Relaxed structures: ScPdAs

In ScPdAs, every Pd atom was replaced by Ni or Pt. Each began in the structure of ScPdAs, and the atoms and the lattice relaxed within its symmetry.

ScPdAs (F-43m), relaxed in SCAN (GPAW):
{"group": "F-43m", "cell": {"a": 6.076}, "sites": [["As", "4b", 0, 0, 0.5], ["Pd", "4c", 0.25, 0.25, 0.25], ["Sc", "4a", 0, 0, 0]]}

ScPdAs (F-43m), relaxed in HSE06 (VASP):
{"group": "F-43m", "cell": {"a": 6.09}, "sites": [["As", "4b", 0, 0, 0.5], ["Pd", "4c", 0.25, 0.25, 0.25], ["Sc", "4a", 0, 0, 0]]}

ScNiAs (F-43m), relaxed in SCAN (GPAW):
{"group": "F-43m", "cell": {"a": 5.778}, "sites": [["As", "4b", 0, 0, 0.5], ["Ni", "4c", 0.25, 0.25, 0.25], ["Sc", "4a", 0, 0, 0]]}

ScNiAs (F-43m), relaxed in HSE06 (VASP):
{"group": "F-43m", "cell": {"a": 5.788}, "sites": [["As", "4b", 0, 0, 0.5], ["Ni", "4c", 0.25, 0.25, 0.25], ["Sc", "4a", 0, 0, 0]]}

ScPtAs (F-43m), relaxed in PBEsol (VASP):
{"group": "F-43m", "cell": {"a": 6.097}, "sites": [["As", "4b", 0, 0, 0.5], ["Pt", "4c", 0.25, 0.25, 0.25], ["Sc", "4a", 0, 0, 0]]}

ScPtAs (F-43m), relaxed in LDA (GPAW):
{"group": "F-43m", "cell": {"a": 6.043}, "sites": [["As", "4b", 0, 0, 0.5], ["Pt", "4c", 0.25, 0.25, 0.25], ["Sc", "4a", 0, 0, 0]]}

ScPtAs (F-43m), relaxed in SCAN (GPAW):
{"group": "F-43m", "cell": {"a": 6.083}, "sites": [["As", "4b", 0, 0, 0.5], ["Pt", "4c", 0.25, 0.25, 0.25], ["Sc", "4a", 0, 0, 0]]}

ScPtAs (F-43m), relaxed in HSE06 (VASP):
{"group": "F-43m", "cell": {"a": 6.11}, "sites": [["As", "4b", 0, 0, 0.5], ["Pt", "4c", 0.25, 0.25, 0.25], ["Sc", "4a", 0, 0, 0]]}

ScNiAs (F-43m), held on the lattice of ScPdAs, spin-polarized, relaxed in r2SCAN (VASP):
{"group": "F-43m", "cell": {"a": 6.104}, "sites": [["As", "4b", 0, 0, 0.5], ["Ni", "4c", 0.25, 0.25, 0.25], ["Sc", "4a", 0, 0, 0]]}

ScNiAs (F-43m), held on the lattice of ScPdAs, spin-polarized, relaxed in PBEsol (VASP):
{"group": "F-43m", "cell": {"a": 6.057}, "sites": [["As", "4b", 0, 0, 0.5], ["Ni", "4c", 0.25, 0.25, 0.25], ["Sc", "4a", 0, 0, 0]]}

ScNiAs (F-43m), held on the lattice of ScPdAs, spin-polarized, relaxed in LDA (GPAW):
{"group": "F-43m", "cell": {"a": 5.998}, "sites": [["As", "4b", 0, 0, 0.5], ["Ni", "4c", 0.25, 0.25, 0.25], ["Sc", "4a", 0, 0, 0]]}

ScNiAs (F-43m), held on the lattice of ScPdAs, spin-polarized, relaxed in SCAN (GPAW):
{"group": "F-43m", "cell": {"a": 6.076}, "sites": [["As", "4b", 0, 0, 0.5], ["Ni", "4c", 0.25, 0.25, 0.25], ["Sc", "4a", 0, 0, 0]]}

ScNiAs (F-43m), held on the lattice of ScPdAs, spin-polarized, relaxed in HSE06 (VASP):
{"group": "F-43m", "cell": {"a": 6.09}, "sites": [["As", "4b", 0, 0, 0.5], ["Ni", "4c", 0.25, 0.25, 0.25], ["Sc", "4a", 0, 0, 0]]}
